Relaxed structures: HfWSi

In HfWSi, one Hf atom in 8 was replaced by Ti, Zr or Ta. All runs used one cell of 24 atoms, in which the atoms and the lattice relaxed.

Ti substituting for Hf in HfWSi (Pnma), 1 in 8, relaxed in r2SCAN:
24
Lattice="0 -6.975 0 6.8834 -3.4875 0.0011 0.0012 3.4875 8.1425" pbc="T T T"
W 4.361 -6.103 0.484
W 4.356 -2.616 0.497
Si 1.768 -6.103 1.136
Si 1.762 -2.616 1.151
Hf 6.593 -7.849 1.357
Hf 6.593 -4.358 1.357
Hf 3.155 -4.365 2.725
Hf 3.155 -0.866 2.725
Si 5.199 -6.103 2.936
Si 5.202 -2.616 2.941
W 0.922 -2.616 3.595
W 0.907 0.872 3.575
W 5.957 -7.831 4.571
W 5.957 -4.375 4.571
Si 1.711 -4.396 5.211
Si 1.711 -0.835 5.211
Ti 3.751 -6.103 5.43
Hf 3.727 -2.616 5.433
Hf 0.306 -2.616 6.773
Hf 0.267 0.872 6.788
Si 5.1 -4.387 6.982
Si 5.1 -0.844 6.982
W 2.527 -4.373 7.646
W 2.527 -0.859 7.646

Ti substituting for Hf in HfWSi (Pnma), 1 in 8, relaxed in PBEsol:
24
Lattice="0 -6.9208 0 6.8614 -3.4604 0.0005 0.0006 3.4604 8.1165" pbc="T T T"
W 4.346 -6.056 0.485
W 4.34 -2.595 0.501
Si 1.761 -6.056 1.134
Si 1.754 -2.595 1.15
Hf 6.571 -7.788 1.349
Hf 6.571 -4.324 1.349
Hf 3.144 -4.332 2.719
Hf 3.144 -0.859 2.719
Si 5.179 -6.056 2.924
Si 5.183 -2.595 2.929
W 0.917 -2.595 3.581
W 0.901 0.865 3.558
W 5.942 -7.771 4.559
W 5.942 -4.341 4.559
Si 1.708 -4.364 5.196
Si 1.708 -0.827 5.196
Ti 3.736 -6.056 5.411
Hf 3.716 -2.595 5.412
Hf 0.306 -2.595 6.753
Hf 0.265 0.865 6.769
Si 5.084 -4.355 6.956
Si 5.084 -0.835 6.956
W 2.521 -4.339 7.618
W 2.521 -0.852 7.618

Ti substituting for Hf in HfWSi (Pnma), 1 in 8, relaxed in HSE06:
24
Lattice="0 -6.9727 0 6.879 -3.4864 0.0021 0.0025 3.4864 8.1351" pbc="T T T"
W 4.358 -6.101 0.481
W 4.354 -2.615 0.494
Si 1.77 -6.101 1.135
Si 1.764 -2.615 1.151
Hf 6.588 -7.846 1.357
Hf 6.588 -4.356 1.357
Hf 3.151 -4.365 2.724
Hf 3.151 -0.865 2.724
Si 5.197 -6.101 2.933
Si 5.201 -2.615 2.94
W 0.922 -2.615 3.596
W 0.906 0.872 3.574
W 5.949 -7.825 4.566
W 5.949 -4.377 4.566
Si 1.711 -4.398 5.206
Si 1.711 -0.832 5.206
Ti 3.76 -6.101 5.428
Hf 3.727 -2.615 5.43
Hf 0.311 -2.615 6.766
Hf 0.268 0.872 6.781
Si 5.094 -4.388 6.975
Si 5.094 -0.842 6.975
W 2.527 -4.373 7.641
W 2.527 -0.857 7.641

Zr substituting for Hf in HfWSi (Pnma), 1 in 8, relaxed in r2SCAN:
24
Lattice="0 -7.019 0 6.908 -3.5095 0.0004 0.0005 3.5095 8.1607" pbc="T T T"
W 4.372 -6.142 0.495
W 4.373 -2.632 0.493
Si 1.768 -6.142 1.149
Si 1.771 -2.632 1.141
Hf 6.62 -7.896 1.36
Hf 6.62 -4.387 1.36
Hf 3.165 -4.385 2.717
Hf 3.165 -0.879 2.717
Si 5.227 -6.142 2.935
Si 5.223 -2.632 2.934
W 0.918 -2.632 3.584
W 0.917 0.877 3.59
W 5.994 -7.903 4.569
W 5.994 -4.381 4.569
Si 1.679 -4.38 5.225
Si 1.679 -0.884 5.225
Zr 3.739 -6.142 5.441
Hf 3.744 -2.632 5.44
Hf 0.286 -2.632 6.804
Hf 0.294 0.877 6.802
Si 5.141 -4.382 7.019
Si 5.141 -0.882 7.019
W 2.535 -4.38 7.672
W 2.535 -0.884 7.672

Zr substituting for Hf in HfWSi (Pnma), 1 in 8, relaxed in PBEsol:
24
Lattice="0 -6.9654 0 6.8842 -3.4827 0.0003 0.0004 3.4827 8.132" pbc="T T T"
W 4.354 -6.095 0.496
W 4.355 -2.612 0.495
Si 1.76 -6.095 1.147
Si 1.763 -2.612 1.139
Hf 6.597 -7.836 1.352
Hf 6.597 -4.354 1.352
Hf 3.154 -4.352 2.71
Hf 3.154 -0.872 2.71
Si 5.206 -6.095 2.924
Si 5.203 -2.612 2.921
W 0.913 -2.612 3.568
W 0.912 0.871 3.574
W 5.976 -7.842 4.557
W 5.976 -4.348 4.557
Si 1.677 -4.347 5.209
Si 1.677 -0.877 5.209
Zr 3.726 -6.095 5.42
Hf 3.731 -2.612 5.418
Hf 0.285 -2.612 6.782
Hf 0.293 0.871 6.78
Si 5.125 -4.35 6.991
Si 5.125 -0.875 6.991
W 2.529 -4.348 7.642
W 2.529 -0.876 7.642

Zr substituting for Hf in HfWSi (Pnma), 1 in 8, relaxed in HSE06:
24
Lattice="0 -7.0146 0 6.9052 -3.5073 0.0006 0.0007 3.5073 8.1536" pbc="T T T"
W 4.37 -6.138 0.491
W 4.371 -2.63 0.491
Si 1.77 -6.138 1.148
Si 1.773 -2.63 1.141
Hf 6.615 -7.891 1.359
Hf 6.615 -4.385 1.359
Hf 3.161 -4.383 2.716
Hf 3.161 -0.878 2.716
Si 5.225 -6.138 2.934
Si 5.223 -2.63 2.932
W 0.918 -2.63 3.584
W 0.917 0.877 3.589
W 5.991 -7.896 4.564
W 5.991 -4.379 4.564
Si 1.68 -4.38 5.22
Si 1.68 -0.881 5.22
Zr 3.741 -6.138 5.437
Hf 3.745 -2.63 5.435
Hf 0.289 -2.63 6.797
Hf 0.295 0.877 6.796
Si 5.135 -4.382 7.012
Si 5.135 -0.879 7.012
W 2.534 -4.379 7.668
W 2.534 -0.882 7.668

Ta substituting for Hf in HfWSi (Pnma), 1 in 8, relaxed in r2SCAN:
24
Lattice="0 -6.9792 0 6.8847 -3.4896 0.0006 0.0008 3.4896 8.1393" pbc="T T T"
W 4.356 -6.107 0.483
W 4.359 -2.617 0.495
Si 1.766 -6.107 1.143
Si 1.763 -2.617 1.151
Hf 6.598 -7.855 1.357
Hf 6.598 -4.359 1.357
Hf 3.158 -4.367 2.725
Hf 3.158 -0.867 2.725
Si 5.198 -6.107 2.924
Si 5.203 -2.617 2.936
W 0.922 -2.617 3.588
W 0.911 0.872 3.58
W 5.952 -7.834 4.568
W 5.952 -4.379 4.568
Si 1.703 -4.382 5.208
Si 1.703 -0.852 5.208
Ta 3.742 -6.107 5.42
Hf 3.728 -2.617 5.433
Hf 0.308 -2.617 6.776
Hf 0.271 0.872 6.777
Si 5.112 -4.382 6.989
Si 5.112 -0.853 6.989
W 2.526 -4.374 7.642
W 2.526 -0.86 7.642

Ta substituting for Hf in HfWSi (Pnma), 1 in 8, relaxed in PBEsol:
24
Lattice="0 -6.931 0 6.8606 -3.4655 -0.0001 -0.0001 3.4655 8.1129" pbc="T T T"
W 4.339 -6.065 0.484
W 4.342 -2.599 0.497
Si 1.759 -6.065 1.141
Si 1.756 -2.599 1.149
Hf 6.575 -7.801 1.349
Hf 6.575 -4.329 1.349
Hf 3.147 -4.337 2.718
Hf 3.147 -0.862 2.718
Si 5.179 -6.065 2.912
Si 5.185 -2.599 2.923
W 0.916 -2.599 3.572
W 0.907 0.866 3.564
W 5.933 -7.781 4.556
W 5.933 -4.348 4.556
Si 1.697 -4.351 5.193
Si 1.697 -0.847 5.193
Ta 3.726 -6.065 5.402
Hf 3.715 -2.599 5.412
Hf 0.304 -2.599 6.755
Hf 0.269 0.866 6.757
Si 5.095 -4.351 6.964
Si 5.095 -0.847 6.964
W 2.518 -4.343 7.613
W 2.518 -0.855 7.613

Ta substituting for Hf in HfWSi (Pnma), 1 in 8, relaxed in HSE06:
24
Lattice="0 -6.9759 0 6.8849 -3.4879 0.0022 0.0026 3.4879 8.1319" pbc="T T T"
W 4.353 -6.104 0.48
W 4.358 -2.616 0.492
Si 1.767 -6.104 1.143
Si 1.764 -2.616 1.151
Hf 6.596 -7.851 1.357
Hf 6.596 -4.356 1.357
Hf 3.157 -4.365 2.724
Hf 3.157 -0.867 2.724
Si 5.199 -6.104 2.922
Si 5.204 -2.616 2.934
W 0.922 -2.616 3.588
W 0.909 0.872 3.58
W 5.953 -7.83 4.562
W 5.953 -4.378 4.562
Si 1.705 -4.381 5.204
Si 1.705 -0.851 5.204
Ta 3.751 -6.104 5.412
Hf 3.731 -2.616 5.429
Hf 0.314 -2.616 6.771
Hf 0.274 0.872 6.772
Si 5.113 -4.38 6.983
Si 5.113 -0.851 6.983
W 2.53 -4.372 7.638
W 2.53 -0.86 7.638
